Relaxed structures: Ti2GeSi3

In Ti2GeSi3, every Ti atom was replaced by Mo, Ta or W. Each began in the structure of Ti2GeSi3, and the atoms and the lattice relaxed within its symmetry.

Ti2GeSi3 (Pmm2), relaxed in LDA (VASP):
{"group": "Pmm2", "cell": {"a": 2.953, "b": 3.402, "c": 8.384}, "sites": [["Ge", "1d", 0.5, 0.5, 0.8323], ["Si", "1a", 0, 0, 0.3327], ["Si", "1a", 0, 0, 0.6574], ["Si", "1d", 0.5, 0.5, 0.1738], ["Ti", "1a", 0, 0, 0.0058], ["Ti", "1d", 0.5, 0.5, 0.498]]}

Ti2GeSi3 (Pmm2), relaxed in BEEF-vdW (VASP):
{"group": "Pmm2", "cell": {"a": 2.993, "b": 3.445, "c": 8.512}, "sites": [["Ge", "1d", 0.5, 0.5, 0.8309], ["Si", "1a", 0, 0, 0.3317], ["Si", "1a", 0, 0, 0.656], ["Si", "1d", 0.5, 0.5, 0.1762], ["Ti", "1a", 0, 0, 0.0078], ["Ti", "1d", 0.5, 0.5, 0.4975]]}

Ti2GeSi3 (Pmm2), relaxed in r2SCAN+SOC (our DFT code):
{"group": "Pmm2", "cell": {"a": 2.982, "b": 3.435, "c": 8.468}, "sites": [["Ge", "1d", 0.5, 0.5, 0.8305], ["Si", "1a", 0, 0, 0.3316], ["Si", "1a", 0, 0, 0.6575], ["Si", "1d", 0.5, 0.5, 0.1762], ["Ti", "1a", 0, 0, 0.0064], ["Ti", "1d", 0.5, 0.5, 0.4978]]}

Ti2GeSi3 (Pmm2), relaxed in HSE06 (our DFT code):
{"group": "Pmm2", "cell": {"a": 2.947, "b": 3.448, "c": 8.474}, "sites": [["Ge", "1d", 0.5, 0.5, 0.832], ["Si", "1a", 0, 0, 0.3325], ["Si", "1a", 0, 0, 0.6572], ["Si", "1d", 0.5, 0.5, 0.1739], ["Ti", "1a", 0, 0, 0.0068], ["Ti", "1d", 0.5, 0.5, 0.4977]]}

Mo2GeSi3 (P4mm), relaxed in LDA (VASP):
{"group": "P4mm", "cell": {"a": 3.205, "c": 7.887}, "sites": [["Ge", "1b", 0.5, 0.5, 0.8363], ["Mo", "1a", 0, 0, 0.0058], ["Mo", "1b", 0.5, 0.5, 0.4978], ["Si", "1a", 0, 0, 0.334], ["Si", "1a", 0, 0, 0.658], ["Si", "1b", 0.5, 0.5, 0.1681]]}

Mo2GeSi3 (P4mm), relaxed in BEEF-vdW (VASP):
{"group": "P4mm", "cell": {"a": 3.243, "c": 7.986}, "sites": [["Ge", "1b", 0.5, 0.5, 0.836], ["Mo", "1a", 0, 0, 0.0073], ["Mo", "1b", 0.5, 0.5, 0.4974], ["Si", "1a", 0, 0, 0.3333], ["Si", "1a", 0, 0, 0.6569], ["Si", "1b", 0.5, 0.5, 0.1691]]}

Mo2GeSi3 (P4mm), relaxed in r2SCAN+SOC (our DFT code):
{"group": "P4mm", "cell": {"a": 3.231, "c": 7.919}, "sites": [["Ge", "1b", 0.5, 0.5, 0.8365], ["Mo", "1a", 0, 0, 0.0063], ["Mo", "1b", 0.5, 0.5, 0.4977], ["Si", "1a", 0, 0, 0.3339], ["Si", "1a", 0, 0, 0.6572], ["Si", "1b", 0.5, 0.5, 0.1683]]}

Mo2GeSi3 (started in P4mm), relaxed in HSE06 (our DFT code):
{"group": "Pmm2", "cell": {"a": 3.217, "b": 3.218, "c": 7.898}, "sites": [["Ge", "1d", 0.5, 0.5, 0.1631], ["Mo", "1a", 0, 0, 0.9937], ["Mo", "1d", 0.5, 0.5, 0.5022], ["Si", "1a", 0, 0, 0.343], ["Si", "1a", 0, 0, 0.6655], ["Si", "1d", 0.5, 0.5, 0.8326]]}

Ta2GeSi3 (P4mm), relaxed in r2SCAN (our DFT code):
{"group": "P4mm", "cell": {"a": 3.296, "c": 8.23}, "sites": [["Ge", "1b", 0.5, 0.5, 0.8322], ["Si", "1a", 0, 0, 0.3323], ["Si", "1a", 0, 0, 0.6605], ["Si", "1b", 0.5, 0.5, 0.172], ["Ta", "1a", 0, 0, 0.005], ["Ta", "1b", 0.5, 0.5, 0.498]]}

Ta2GeSi3 (started in P4mm), relaxed in LDA (VASP):
{"group": "Pmm2", "cell": {"a": 3.266, "b": 3.269, "c": 8.198}, "sites": [["Ge", "1d", 0.5, 0.5, 0.8326], ["Si", "1a", 0, 0, 0.3325], ["Si", "1a", 0, 0, 0.6611], ["Si", "1d", 0.5, 0.5, 0.1713], ["Ta", "1a", 0, 0, 0.0045], ["Ta", "1d", 0.5, 0.5, 0.4981]]}

Ta2GeSi3 (started in P4mm), relaxed in BEEF-vdW (VASP):
{"group": "Pmm2", "cell": {"a": 3.305, "b": 3.308, "c": 8.298}, "sites": [["Ge", "1d", 0.5, 0.5, 0.8317], ["Si", "1a", 0, 0, 0.3317], ["Si", "1a", 0, 0, 0.6603], ["Si", "1d", 0.5, 0.5, 0.1726], ["Ta", "1a", 0, 0, 0.006], ["Ta", "1d", 0.5, 0.5, 0.4977]]}

Ta2GeSi3 (P4mm), relaxed in r2SCAN+SOC (our DFT code):
{"group": "P4mm", "cell": {"a": 3.295, "c": 8.228}, "sites": [["Ge", "1b", 0.5, 0.5, 0.8323], ["Si", "1a", 0, 0, 0.3323], ["Si", "1a", 0, 0, 0.6605], ["Si", "1b", 0.5, 0.5, 0.172], ["Ta", "1a", 0, 0, 0.005], ["Ta", "1b", 0.5, 0.5, 0.498]]}

Ta2GeSi3 (started in P4mm), relaxed in HSE06 (our DFT code):
{"group": "Pmm2", "cell": {"a": 3.287, "b": 3.29, "c": 8.248}, "sites": [["Ge", "1d", 0.5, 0.5, 0.8325], ["Si", "1a", 0, 0, 0.3322], ["Si", "1a", 0, 0, 0.6612], ["Si", "1d", 0.5, 0.5, 0.1712], ["Ta", "1a", 0, 0, 0.005], ["Ta", "1d", 0.5, 0.5, 0.4979]]}

W2GeSi3 (P4mm), relaxed in r2SCAN (our DFT code):
{"group": "P4mm", "cell": {"a": 3.238, "c": 7.905}, "sites": [["Ge", "1b", 0.5, 0.5, 0.836], ["Si", "1a", 0, 0, 0.3335], ["Si", "1a", 0, 0, 0.658], ["Si", "1b", 0.5, 0.5, 0.1687], ["W", "1a", 0, 0, 0.0063], ["W", "1b", 0.5, 0.5, 0.4976]]}

W2GeSi3 (P4mm), relaxed in LDA (VASP):
{"group": "P4mm", "cell": {"a": 3.216, "c": 7.886}, "sites": [["Ge", "1b", 0.5, 0.5, 0.8357], ["Si", "1a", 0, 0, 0.3334], ["Si", "1a", 0, 0, 0.6589], ["Si", "1b", 0.5, 0.5, 0.1685], ["W", "1a", 0, 0, 0.0059], ["W", "1b", 0.5, 0.5, 0.4976]]}

W2GeSi3 (P4mm), relaxed in BEEF-vdW (VASP):
{"group": "P4mm", "cell": {"a": 3.252, "c": 7.979}, "sites": [["Ge", "1b", 0.5, 0.5, 0.8353], ["Si", "1a", 0, 0, 0.3328], ["Si", "1a", 0, 0, 0.658], ["Si", "1b", 0.5, 0.5, 0.1695], ["W", "1a", 0, 0, 0.0073], ["W", "1b", 0.5, 0.5, 0.4972]]}

W2GeSi3 (P4mm), relaxed in r2SCAN+SOC (our DFT code):
{"group": "P4mm", "cell": {"a": 3.238, "c": 7.903}, "sites": [["Ge", "1b", 0.5, 0.5, 0.8359], ["Si", "1a", 0, 0, 0.3334], ["Si", "1a", 0, 0, 0.6581], ["Si", "1b", 0.5, 0.5, 0.1688], ["W", "1a", 0, 0, 0.0063], ["W", "1b", 0.5, 0.5, 0.4976]]}

W2GeSi3 (started in P4mm), relaxed in HSE06 (our DFT code):
{"group": "Pmm2", "cell": {"a": 3.232, "b": 3.233, "c": 7.895}, "sites": [["Ge", "1d", 0.5, 0.5, 0.1639], ["Si", "1a", 0, 0, 0.342], ["Si", "1a", 0, 0, 0.666], ["Si", "1d", 0.5, 0.5, 0.8319], ["W", "1a", 0, 0, 0.9938], ["W", "1d", 0.5, 0.5, 0.5023]]}

Mo2GeSi3 (Pmm2), held on the lattice of Ti2GeSi3, relaxed in r2SCAN (our DFT code):
{"group": "Pmm2", "cell": {"a": 2.982, "b": 3.435, "c": 8.469}, "sites": [["Ge", "1d", 0.5, 0.5, 0.8409], ["Mo", "1a", 0, 0, 0.0145], ["Mo", "1d", 0.5, 0.5, 0.4946], ["Si", "1a", 0, 0, 0.3341], ["Si", "1a", 0, 0, 0.6472], ["Si", "1d", 0.5, 0.5, 0.1687]]}

Mo2GeSi3 (Pmm2), held on the lattice of Ti2GeSi3, relaxed in PBEsol (our DFT code):
{"group": "Pmm2", "cell": {"a": 2.97, "b": 3.421, "c": 8.436}, "sites": [["Ge", "1d", 0.5, 0.5, 0.8397], ["Mo", "1a", 0, 0, 0.0132], ["Mo", "1d", 0.5, 0.5, 0.4951], ["Si", "1a", 0, 0, 0.3343], ["Si", "1a", 0, 0, 0.6495], ["Si", "1d", 0.5, 0.5, 0.1683]]}

Mo2GeSi3 (Pmm2), held on the lattice of Ti2GeSi3, relaxed in LDA (VASP):
{"group": "Pmm2", "cell": {"a": 2.953, "b": 3.403, "c": 8.384}, "sites": [["Ge", "1d", 0.5, 0.5, 0.8396], ["Mo", "1a", 0, 0, 0.0122], ["Mo", "1d", 0.5, 0.5, 0.4954], ["Si", "1a", 0, 0, 0.3346], ["Si", "1a", 0, 0, 0.6503], ["Si", "1d", 0.5, 0.5, 0.1679]]}

Mo2GeSi3 (Pmm2), held on the lattice of Ti2GeSi3, relaxed in BEEF-vdW (VASP):
{"group": "Pmm2", "cell": {"a": 2.994, "b": 3.445, "c": 8.512}, "sites": [["Ge", "1d", 0.5, 0.5, 0.8395], ["Mo", "1a", 0, 0, 0.0156], ["Mo", "1d", 0.5, 0.5, 0.4943], ["Si", "1a", 0, 0, 0.3333], ["Si", "1a", 0, 0, 0.6476], ["Si", "1d", 0.5, 0.5, 0.1698]]}

Mo2GeSi3 (Pmm2), held on the lattice of Ti2GeSi3, relaxed in r2SCAN+SOC (our DFT code):
{"group": "Pmm2", "cell": {"a": 2.982, "b": 3.435, "c": 8.468}, "sites": [["Ge", "1d", 0.5, 0.5, 0.8408], ["Mo", "1a", 0, 0, 0.0145], ["Mo", "1d", 0.5, 0.5, 0.4946], ["Si", "1a", 0, 0, 0.3341], ["Si", "1a", 0, 0, 0.6473], ["Si", "1d", 0.5, 0.5, 0.1688]]}

Mo2GeSi3 (Pmm2), held on the lattice of Ti2GeSi3, relaxed in HSE06 (our DFT code):
{"group": "Pmm2", "cell": {"a": 2.948, "b": 3.448, "c": 8.474}, "sites": [["Ge", "1d", 0.5, 0.5, 0.8414], ["Mo", "1a", 0, 0, 0.0145], ["Mo", "1d", 0.5, 0.5, 0.4949], ["Si", "1a", 0, 0, 0.335], ["Si", "1a", 0, 0, 0.6467], ["Si", "1d", 0.5, 0.5, 0.1676]]}
